Relaxed structures: In4Ga2PAs5

In In4Ga2PAs5, one As atom in 15 (site 2 of 5) was replaced by Si, S or Sn. All runs used one cell of 36 atoms, in which the atoms and the lattice relaxed.

In4Ga2PAs5 (P3m1), relaxed in PBEsol (VASP):
{"group": "P3m1", "cell": {"a": 4.179, "c": 20.551}, "sites": [["As", "1a", 0, 0, 0.4946], ["As", "1b", "1/3", "2/3", 0.1635], ["As", "1b", "1/3", "2/3", 0.6691], ["As", "1c", "2/3", "1/3", 0.3194], ["As", "1c", "2/3", "1/3", 0.8435], ["Ga", "1a", 0, 0, 0.1269], ["Ga", "1b", "1/3", "2/3", 0.283], ["In", "1a", 0, 0, 0.6221], ["In", "1b", "1/3", "2/3", 0.7967], ["In", "1c", "2/3", "1/3", 0.4476], ["In", "1c", "2/3", "1/3", 0.9714], ["P", "1a", 0, 0, 0.0121]]}

Si substituting for As (site 2 of 5) in In4Ga2PAs5 (P3m1), 1 in 15, relaxed in PBEsol (VASP):
{"group": "P31m", "cell": {"a": 7.223, "c": 20.563}, "sites": [["As", "1a", 0, 0, 0.1634], ["As", "2b", "1/3", "2/3", 0.1635], ["As", "2b", "1/3", "2/3", 0.6686], ["As", "3c", 0, 0.3317, 0.8438], ["As", "3c", 0, 0.333, 0.3192], ["As", "3c", 0, 0.6642, 0.4949], ["Ga", "1a", 0, 0, 0.2829], ["Ga", "2b", "1/3", "2/3", 0.2831], ["Ga", "3c", 0, 0.6666, 0.1269], ["In", "1a", 0, 0, 0.7938], ["In", "2b", "1/3", "2/3", 0.7965], ["In", "3c", 0, 0.3309, 0.4475], ["In", "3c", 0, 0.3338, 0.9713], ["In", "3c", 0, 0.6755, 0.6226], ["P", "3c", 0, 0.667, 0.0124], ["Si", "1a", 0, 0, 0.6701]]}

S substituting for As (site 2 of 5) in In4Ga2PAs5 (P3m1), 1 in 15, relaxed in PBEsol (VASP):
{"group": "P31m", "cell": {"a": 7.247, "c": 20.564}, "sites": [["As", "1a", 0, 0, 0.1633], ["As", "2b", "1/3", "2/3", 0.163], ["As", "2b", "1/3", "2/3", 0.6701], ["As", "3c", 0, 0.3336, 0.8435], ["As", "3c", 0, 0.3339, 0.3186], ["As", "3c", 0, 0.6698, 0.4941], ["Ga", "1a", 0, 0, 0.2832], ["Ga", "2b", "1/3", "2/3", 0.2827], ["Ga", "3c", 0, 0.6666, 0.1276], ["In", "1a", 0, 0, 0.7983], ["In", "2b", "1/3", "2/3", 0.7979], ["In", "3c", 0, 0.3324, 0.9725], ["In", "3c", 0, 0.3356, 0.4465], ["In", "3c", 0, 0.6668, 0.621], ["P", "3c", 0, 0.6661, 0.0122], ["S", "1a", 0, 0, 0.6694]]}

Sn substituting for As (site 2 of 5) in In4Ga2PAs5 (P3m1), 1 in 15, spin-polarized, relaxed in PBEsol (VASP):
{"group": "P31m", "cell": {"a": 7.244, "c": 20.767}, "sites": [["As", "1a", 0, 0, 0.8364], ["As", "2b", "1/3", "2/3", 0.3304], ["As", "2b", "1/3", "2/3", 0.8364], ["As", "3c", 0, 0.3368, 0.5084], ["As", "3c", 0, 0.6626, 0.1531], ["As", "3c", 0, 0.6674, 0.6822], ["Ga", "1a", 0, 0, 0.7184], ["Ga", "2b", "1/3", "2/3", 0.718], ["Ga", "3c", 0, 0.3329, 0.8726], ["In", "1a", 0, 0, 0.1952], ["In", "2b", "1/3", "2/3", 0.2021], ["In", "3c", 0, 0.3418, 0.3825], ["In", "3c", 0, 0.6637, 0.0264], ["In", "3c", 0, 0.6692, 0.5553], ["P", "3c", 0, 0.3313, 0.9862], ["Sn", "1a", 0, 0, 0.3264]]}
